Relaxed structures: Mg4ZnO5

One point defect at a time was put into Mg4ZnO5: O vacancy (next to 4 Mg and 2 Zn); O vacancy (next to 6 Mg). The perfect cell has 30 atoms. Its lattice was held, and the atoms relaxed.

A neutral O vacancy (next to 4 Mg and 2 Zn) in Mg4ZnO5 (C2/m), 30-atom cell, relaxed in PBEsol (VASP):
29
Lattice="4.9502 -4.4828 -0.0012 4.9502 4.4828 -0.0012 -3.6017 0 6.3629" pbc="T T T"
Zn 4.915 2.989 0.017
O 3.495 -1.494 0.679
O 8.467 -0.021 0.651
O 3.517 1.515 0.652
Mg 2.221 0.011 1.259
Mg 7.171 1.483 1.258
Mg 7.198 -1.494 1.366
O 0.874 -1.494 1.912
O 5.84 0 1.957
O 0.89 1.494 1.958
Mg 4.464 -1.494 2.53
Mg -0.475 0.015 2.498
Mg 4.475 1.479 2.497
O 3.135 -2.978 3.211
O 3.135 -0.01 3.211
O 3.138 2.989 3.213
Mg 1.761 -1.494 3.754
Mg 6.752 0.01 3.853
Mg 1.802 1.484 3.854
O 0.437 -0.013 4.413
O 5.388 1.507 4.411
O 5.355 -1.494 4.455
Mg -0.886 -1.494 5.101
Mg 4.131 0.067 5.09
Mg -0.819 1.428 5.091
O -2.237 0.015 5.715
O 2.713 1.479 5.713
Zn 1.546 -2.751 6.28
Zn 1.546 -0.238 6.28

A neutral O vacancy (next to 6 Mg) in Mg4ZnO5 (C2/m), 30-atom cell, relaxed in PBEsol (VASP):
{"group": "C2/m", "cell": {"a": 9.901, "b": 8.966, "c": 7.312, "beta": 119.53}, "sites": [["Mg", "4i", 0.0987, 0, 0.3979], ["Mg", "4i", 0.2042, 0.5, 0.8031], ["Mg", "8j", 0.0985, 0.3324, 0.3963], ["Mg", "8j", 0.2012, 0.167, 0.7989], ["O", "4h", 0, 0.1661, 0.5], ["O", "4i", 0.1022, 0, 0.897], ["O", "4i", 0.2019, 0.5, 0.3027], ["O", "8j", 0.1033, 0.3331, 0.8988], ["O", "8j", 0.201, 0.1668, 0.3031], ["Zn", "2b", 0, 0.5, 0], ["Zn", "4g", 0, 0.1667, 0]]}
